Crystal record: Pt3Te4Se4 (P-1)

This crystal was modelled from Ir3Te4Se4 (P-1; itself made from Rh3Se8 by substitution) by replacing Ir by Pt.

How was it computed?
PBEsol: plane-wave DFT, gave the structure
MACE-MPA-0: machine-learned potential, relaxed for itself
r2SCAN+D3(BJ): meta-GGA DFT, relaxed for itself

Computing times, on virtual CPUs of a shared Intel Xeon (Granite Rapids) server
Method | k-points | One run
PBEsol | 5×5×5 | 3.5 min on 2 CPUs
r2SCAN+D3(BJ) | 5×5×5 | 3.8 min on 2 CPUs
MACE-MPA-0 | n/a | under 1 s on 1 CPU
One run is the wall time to compute the 11-atom cell from scratch, at fixed geometry with those k-points, plus any analysis of its bands, orbitals and charges, which differs between methods.

Where are the atoms?
The crystal is triclinic (P-1). Its primitive cell in POSCAR format:
Pt3Te4Se4
1.0
0.0948 -6.179 0.007
-6.2547 0.0139 -0.0176
0.0648 0.0912 -6.2952
Se Te Pt
4 4 3
Direct
0.1271 0.8607 0.3712
0.3594 0.3589 0.36
0.6406 0.6411 0.64
0.8729 0.1393 0.6288
0.3492 0.1201 0.8712
0.8781 0.3461 0.1151
0.1219 0.6539 0.8849
0.6508 0.8799 0.1288
0 0.5 0.5
0.5 0.5 0
0.5 0 0.5

What is known of its stability?
At 0 K, MACE-MPA-0 finds no imaginary vibration at the zone centre.

What does the calculation predict?
Method | Formation energy (eV/atom) | Volume per atom (Å³) | Bulk modulus (GPa)
PBEsol | −0.241 | 22.12 | n/a
MACE-MPA-0 | −0.232 | 23.82 | 34
r2SCAN+D3(BJ) | −0.234 | 22.92 | n/a

It has no band gap in PBEsol.